Crystal record: MnAuCu (I4mm)

MnAuCu was modelled from MnAuAg (I4mm) by replacing Ag by Cu.

How was it computed?
We optimised the atoms and lattice with plane-wave PBEsol in VASP, keeping the symmetry. For comparison we relaxed it with the machine-learned potential PET-OMat-S.

Computing times, on virtual CPUs of a shared Intel Xeon server
Method | k-points | One run
PBEsol (VASP) | 11×11×11 | not given
rSCAN (GPAW) | 11×11×11 | 3.7 min on 6 CPUs
PET-OMat-S | n/a | under 1 s on 1 CPU
PBEsol+DMFT (w2dynamics) | 18×18×18 | not given
One run is the wall time to compute the 3-atom cell from scratch, at fixed geometry with those k-points, plus any analysis of its bands, orbitals and charges, which differs between methods. DMFT's k-points and times are for primitive cells, which can have fewer atoms, and one run covers its bands and all the iterations of its loop.

The formation energy's elemental references include antiferromagnetic fcc Mn. The anisotropy is the energy with the spins across an axis, as a mean over such directions, less that with them along it. Here that axis is the crystal's main axis of symmetry. It is the spin-orbit part alone, with no dipolar or shape energy, for a perfectly ordered crystal at 0 K, from the magnetic force theorem on a finer k-mesh than the one listed (in the first method, 21×21×21). In tests on 17 metals, PBEsol gave the measured sign for 16, but came within a factor of two for only 10. Bulk MnAuCu was computed with parallel spins. At its relaxed geometry under PBEsol, the lower of two antiparallel starts ends about 140 meV per magnetic atom higher, and no other order was tried.

Where are the atoms?
The crystal is tetragonal (I4mm). Its primitive cell in JSON:
{"lattice_angstrom": [[0.0, -3.2038, 0.0], [-3.2038, 0.0, 0.0], [1.6019, -1.6019, -4.1167]], "species": ["Mn", "Cu", "Au"], "fractional": [[0.9904, 0.0096, 0.0192], [0.3341, 0.6659, 0.3317], [0.6633, 0.3367, 0.6735]]}

What is known of its stability?
At 0 K, PBEsol finds no imaginary vibration at the zone centre, though PET-OMat-S finds a vibration that is very soft or unstable.

What does the calculation predict?
Property | PBEsol | PET-OMat-S
Formation energy (eV/atom) | 0.013 | −0.058
Spin moment per atom (μB) | 1.28 | n/a
Volume per atom (Å³) | 14.09 | 14.74
Magnetocrystalline anisotropy (positive for an easy axis), in meV/atom | −0.133 | n/a

It has no band gap in PBEsol. Dynamical mean-field theory (PBEsol+DMFT in w2dynamics; U = 6 eV and J = 0.76 eV on Mn d) describes the paramagnet at 600 K. Such results depend on U and J. The paramagnet is a bad metal, in which d electrons of Mn scatter too strongly to form quasiparticles, so it has no mass enhancement. It has unscreened d moments of up to 3.7 μB.